Computed properties of Rb2K4SbBi (P-6m2)

The starting structure is a calculated one from the Open Quantum Materials Database.

VASP relaxed the cell in r2SCAN, with PBE PAW potentials (K_sv, Rb_sv, Sb, Bi_d), a 450 eV cutoff, Gaussian smearing of 0.02 eV. A copy was also relaxed with PBEsol (GPAW), the machine-learned potential PET-OMat-S and the hybrid HSE06 (VASP).

Computing times, on virtual CPUs of a shared Intel Xeon server
Method | k-points | One run
r2SCAN (VASP) | 5×5×3 | not given
r2SCAN (GPAW) | 5×5×3 | 17 min on 8 CPUs
PBEsol (GPAW) | 5×5×3 | 2.8 min on 2 CPUs
SCAN (VASP) | 5×5×3 | not given
HSE03 (VASP) | 3×3×2 | not given
HSE06 (VASP) | 3×3×2 | not given
PET-OMat-S | n/a | under 1 s on 1 CPU
One run is the wall time to compute the 8-atom cell from scratch, at fixed geometry with those k-points, plus any analysis of its bands, orbitals and charges, which differs between methods. Semilocal runs correct the energies, forces and stresses of HSE06 (VASP) for a coarse k-mesh, and a single run's time leaves them out.

The crystal is hexagonal (P-6m2). Its primitive cell in JSON:
{"lattice_angstrom": [[3.1622, 5.4772, 0.0], [-6.3245, 0.0, 0.0], [0.0, 0.0, 10.8011]], "species": ["K", "K", "K", "K", "Rb", "Rb", "Sb", "Bi"], "fractional": [[0.6667, 0.3333, 0.333], [0.6667, 0.3333, 0.667], [0.3333, 0.6667, 0.1712], [0.3333, 0.6667, 0.8288], [0.0, 0.0, 0.0], [0.0, 0.0, 0.5], [0.3333, 0.6667, 0.5], [0.6667, 0.3333, 0.0]]}

Property | r2SCAN | PBEsol | PET-OMat-S | HSE06
Formation energy (eV/atom) | −0.500 | −0.369 | −0.355 | −0.415
Bulk modulus (GPa) | n/a | 12 | 10 | n/a
Shear modulus (GPa) | n/a | 5 | 5 | n/a

At 0 K, PBEsol finds no imaginary vibration at the zone centre, though PET-OMat-S finds a vibration that is very soft or unstable.